Relaxed structures: AgAuTe

In AgAuTe, one Ag atom in 8 was replaced by Ca, Co or Zn. All runs used one cell of 24 atoms, in which the atoms and the lattice relaxed.

AgAuTe (C2/m), relaxed in PBEsol:
{"group": "C2/m", "cell": {"a": 7.517, "b": 6.598, "c": 5.671, "beta": 101.29}, "sites": [["Ag", "4i", 0.0487, 0.5, 0.7607], ["Au", "4f", 0.25, 0.25, 0.5], ["Te", "4i", 0.1766, 0, 0.8305]]}

Ca substituting for Ag in AgAuTe (C2/m), 1 in 8, relaxed in PBEsol:
24
Lattice="5.2436 0 7.2799 -6.6147 -5.7645 0.0151 6.6147 -5.7645 -0.0151" pbc="T T T"
Ag -1.322 -8.447 0.502
Ag -1.322 -3.082 0.502
Au -3.806 -7.207 1.14
Au -3.806 -4.322 1.14
Te 5.225 -5.764 1.309
Au 3.118 -7.332 1.627
Au 3.118 -4.197 1.627
Te -1.614 -5.764 1.732
Te 0.807 -8.523 2.359
Te 0.807 -3.006 2.359
Ag 1.368 -5.764 3.238
Ca 7.818 -5.764 3.287
Ag 4.209 -5.764 4.007
Ag -2.319 -5.764 4.403
Te 4.386 -8.693 4.871
Te 4.386 -2.836 4.871
Au 2.229 -7.243 5.544
Au 2.229 -4.286 5.544
Au 8.897 -7.194 5.869
Au 8.897 -4.335 5.869
Te 0.055 -5.764 6.143
Te 6.537 -5.764 6.053
Ag 6.514 -8.544 6.681
Ag 6.514 -2.984 6.681

Ca substituting for Ag in AgAuTe (C2/m), 1 in 8, relaxed in r2SCAN:
24
Lattice="5.1483 0 7.632 -6.4886 -6.0014 0.0116 6.4886 -6.0014 -0.0116" pbc="T T T"
Ag -1.402 -8.974 0.407
Ag -1.402 -3.029 0.407
Te -1.388 -6.001 1.447
Te 5.005 -6.001 1.403
Au -3.531 -7.514 1.744
Au -3.531 -4.488 1.744
Au 2.938 -7.574 1.856
Au 2.938 -4.429 1.856
Te 0.771 -9.02 2.37
Te 0.771 -2.982 2.37
Ag 0.961 -6.001 3.416
Ca 7.403 -6.001 3.471
Ag 3.877 -6.001 4.181
Ag -2.191 -6.001 4.255
Te 4.369 -9.017 5.187
Te 4.369 -2.986 5.187
Au 2.193 -7.587 5.804
Au 2.193 -4.416 5.804
Au 8.788 -7.451 5.881
Au 8.788 -4.552 5.881
Te 0.105 -6.001 6.216
Te 6.565 -6.001 6.41
Ag 6.596 -8.984 7.144
Ag 6.596 -3.019 7.144

Ca substituting for Ag in AgAuTe (C2/m), 1 in 8, relaxed in HSE06:
24
Lattice="5.3683 0 7.7389 -6.693 -5.8715 -0.0409 6.693 -5.8715 0.0409" pbc="T T T"
Ag -1.408 -8.787 0.435
Ag -1.408 -2.956 0.435
Te -1.549 -5.871 1.521
Te 5.174 -5.871 1.506
Au -3.712 -7.373 1.6
Au -3.712 -4.37 1.6
Au 3.029 -7.366 1.89
Au 3.029 -4.377 1.89
Te 0.822 -8.772 2.342
Te 0.822 -2.971 2.342
Ag 1.028 -5.871 3.5
Ca 7.672 -5.871 3.541
Ag -2.116 -5.871 4.329
Ag 4.144 -5.871 4.277
Te 4.52 -8.797 5.31
Te 4.52 -2.946 5.31
Au 2.335 -7.385 5.921
Au 2.335 -4.358 5.921
Au 9.121 -7.306 6.014
Au 9.121 -4.437 6.014
Te 0.176 -5.871 6.268
Te 6.892 -5.871 6.494
Ag 6.791 -8.798 7.203
Ag 6.791 -2.945 7.203

Co substituting for Ag in AgAuTe (C2/m), 1 in 8, spin-polarized, relaxed in PBEsol:
24
Lattice="4.6659 0 7.0182 -6.2132 -5.8252 0.1836 6.2132 -5.8252 -0.1836" pbc="T T T"
Ag -1.499 -8.83 0.403
Ag -1.499 -2.82 0.403
Te -1.202 -5.825 1.194
Te 4.883 -5.825 1.182
Au 2.699 -7.367 1.836
Au -3.442 -7.225 1.825
Au -3.442 -4.425 1.825
Au 2.699 -4.283 1.836
Te 0.533 -9.046 2.449
Te 0.533 -2.604 2.449
Co 6.682 -5.825 3.038
Ag 0.734 -5.825 3.196
Ag 3.872 -5.825 3.89
Ag -2.135 -5.825 3.973
Te 4.128 -8.693 4.677
Te 4.128 -2.958 4.677
Au 1.939 -10.184 5.039
Au 1.939 -1.466 5.039
Au 1.918 -7.292 5.366
Au 1.918 -4.358 5.366
Te 6.058 -5.825 5.64
Te -0.232 -5.825 6.029
Ag 6.175 -8.66 6.627
Ag 6.175 -2.99 6.627

Zn substituting for Ag in AgAuTe (C2/m), 1 in 8, relaxed in PBEsol:
24
Lattice="4.3409 0 7.2327 -5.66 -6.6351 0.1027 5.66 -6.6351 -0.1027" pbc="T T T"
Ag -1.457 -9.772 0.402
Ag -1.457 -3.498 0.402
Te -1.193 -6.635 1.253
Te 4.535 -6.635 1.26
Au 2.599 -8.335 1.814
Au 2.599 -4.935 1.814
Au 2.399 -11.721 1.859
Au 2.399 -1.549 1.859
Te 0.55 -9.901 2.355
Te 0.55 -3.369 2.355
Ag 0.769 -6.635 3.22
Zn 6.453 -6.635 3.227
Ag 3.58 -6.635 3.986
Ag -2.089 -6.635 4.089
Te 3.828 -9.907 4.854
Te 3.828 -3.363 4.854
Au 1.816 -11.519 5.373
Au 1.796 -8.304 5.392
Au 1.796 -4.966 5.392
Au 1.816 -1.751 5.373
Te 5.614 -6.635 5.885
Te -0.139 -6.635 6.029
Ag 5.751 -9.996 6.872
Ag 5.751 -3.275 6.872

Zn substituting for Ag in AgAuTe (C2/m), 1 in 8, relaxed in r2SCAN (doubtful: it relaxed to a cell whose proportions differ from the given one's by over 8%):
24
Lattice="4.3885 0 7.592 -5.5629 -7.0951 0.0123 5.5629 -7.0951 -0.0123" pbc="T T T"
Ag -1.424 -10.419 0.456
Ag -1.424 -3.772 0.456
Te -1.111 -7.095 1.293
Te 4.324 -7.095 1.393
Au 2.536 -8.943 1.952
Au -3.15 -8.693 1.955
Au -3.15 -5.497 1.955
Au 2.536 -5.248 1.952
Te 0.64 -10.698 2.412
Te 0.64 -3.493 2.412
Zn 6.306 -7.095 3.265
Ag 0.768 -7.095 3.37
Ag -2.084 -7.095 4.172
Ag 3.496 -7.095 4.172
Te 3.829 -10.517 5.238
Te 3.829 -3.673 5.238
Au 1.978 -12.293 5.709
Au 1.867 -8.829 5.717
Au 1.867 -5.362 5.717
Au 1.978 -1.898 5.709
Te 5.752 -7.095 5.94
Te -0.06 -7.095 6.151
Ag 5.796 -10.702 7.249
Ag 5.796 -3.488 7.249

Zn substituting for Ag in AgAuTe (C2/m), 1 in 8, relaxed in HSE06:
24
Lattice="4.445 0 7.6445 -5.649 -7.0179 0.0205 5.649 -7.0179 -0.0205" pbc="T T T"
Ag -1.419 -10.26 0.448
Ag -1.419 -3.775 0.448
Te -1.143 -7.018 1.348
Te 4.349 -7.018 1.426
Au 2.571 -8.87 1.984
Au -3.215 -8.582 1.958
Au -3.215 -5.454 1.958
Au 2.571 -5.166 1.984
Te 0.648 -10.597 2.408
Te 0.648 -3.439 2.408
Zn 6.354 -7.018 3.275
Ag 0.773 -7.018 3.421
Ag -2.067 -7.018 4.206
Ag 3.589 -7.018 4.213
Te 3.869 -10.358 5.287
Te 3.869 -3.677 5.287
Au 2.002 -12.124 5.708
Au 2.002 -1.912 5.708
Au 1.884 -8.704 5.771
Au 1.884 -5.332 5.771
Te 5.887 -7.018 5.948
Te -0.079 -7.018 6.215
Ag 5.848 -10.62 7.297
Ag 5.848 -3.415 7.297
